Relaxed structures: MoV3O8

In MoV3O8, a fraction x of the V atoms was replaced by Ta. Every composition used one cell of 12 atoms with 3 of these sites, and the atoms and the lattice relaxed.

MoV3O8 (Cm), spin-polarized, relaxed in r2SCAN:
{"group": "Cm", "cell": {"a": 12.19, "b": 3.749, "c": 6.491, "beta": 106.56}, "sites": [["Mo", "2a", 0.3036, 0, 0.7201], ["O", "2a", 0.0589, 0.5, 0.3685], ["O", "2a", 0.1364, 0, 0.7027], ["O", "2a", 0.138, 0.5, 0.0052], ["O", "2a", 0.2359, 0, 0.3522], ["O", "2a", 0.2657, 0.5, 0.6604], ["O", "2a", 0.3622, 0.5, 0.2972], ["O", "2a", 0.3638, 0, 0.9979], ["O", "2a", 0.4411, 0, 0.6325], ["V", "2a", 0.0984, 0.5, 0.6888], ["V", "2a", 0.195, 0.5, 0.2678], ["V", "2a", 0.401, 0, 0.3067]]}

MoTaV2O8 (Cm), spin-polarized, relaxed in r2SCAN:
{"group": "Cm", "cell": {"a": 12.384, "b": 3.79, "c": 6.758, "beta": 106.68}, "sites": [["Mo", "2a", 0.31, 0, 0.7405], ["O", "2a", 0.0629, 0.5, 0.3737], ["O", "2a", 0.1276, 0.5, 0.994], ["O", "2a", 0.1469, 0, 0.708], ["O", "2a", 0.23, 0, 0.3416], ["O", "2a", 0.2692, 0.5, 0.6606], ["O", "2a", 0.3559, 0.5, 0.2881], ["O", "2a", 0.3721, 0, 0.0027], ["O", "2a", 0.4373, 0, 0.6195], ["Ta", "2a", 0.1894, 0.5, 0.2658], ["V", "2a", 0.0996, 0.5, 0.6877], ["V", "2a", 0.399, 0, 0.3177]]}

MoTa2VO8 (Cm), spin-polarized, relaxed in r2SCAN:
{"group": "Cm", "cell": {"a": 12.266, "b": 3.979, "c": 6.685, "beta": 106.24}, "sites": [["Mo", "2a", 0.2993, 0, 0.7332], ["O", "2a", 0.0678, 0.5, 0.3757], ["O", "2a", 0.1218, 0, 0.694], ["O", "2a", 0.1411, 0.5, 0.9999], ["O", "2a", 0.2301, 0, 0.3388], ["O", "2a", 0.263, 0.5, 0.6327], ["O", "2a", 0.357, 0, 0.0035], ["O", "2a", 0.367, 0.5, 0.3076], ["O", "2a", 0.4433, 0, 0.6324], ["Ta", "2a", 0.1042, 0.5, 0.6954], ["Ta", "2a", 0.2077, 0.5, 0.2859], ["V", "2a", 0.3978, 0, 0.3008]]}

MoTa3O8 (Cm), spin-polarized, unstable to distortion according to a learned potential, relaxed in r2SCAN:
{"group": "Cm", "cell": {"a": 12.093, "b": 4.075, "c": 6.681, "beta": 106.16}, "sites": [["Mo", "2a", 0.2834, 0, 0.6983], ["O", "2a", 0.0665, 0.5, 0.3757], ["O", "2a", 0.1093, 0, 0.7116], ["O", "2a", 0.1506, 0.5, 0.0103], ["O", "2a", 0.2261, 0, 0.3412], ["O", "2a", 0.2661, 0.5, 0.6375], ["O", "2a", 0.3497, 0, 0.0031], ["O", "2a", 0.3909, 0.5, 0.308], ["O", "2a", 0.4395, 0, 0.622], ["Ta", "2a", 0.1064, 0.5, 0.7073], ["Ta", "2a", 0.2174, 0.5, 0.2966], ["Ta", "2a", 0.3941, 0, 0.2884]]}
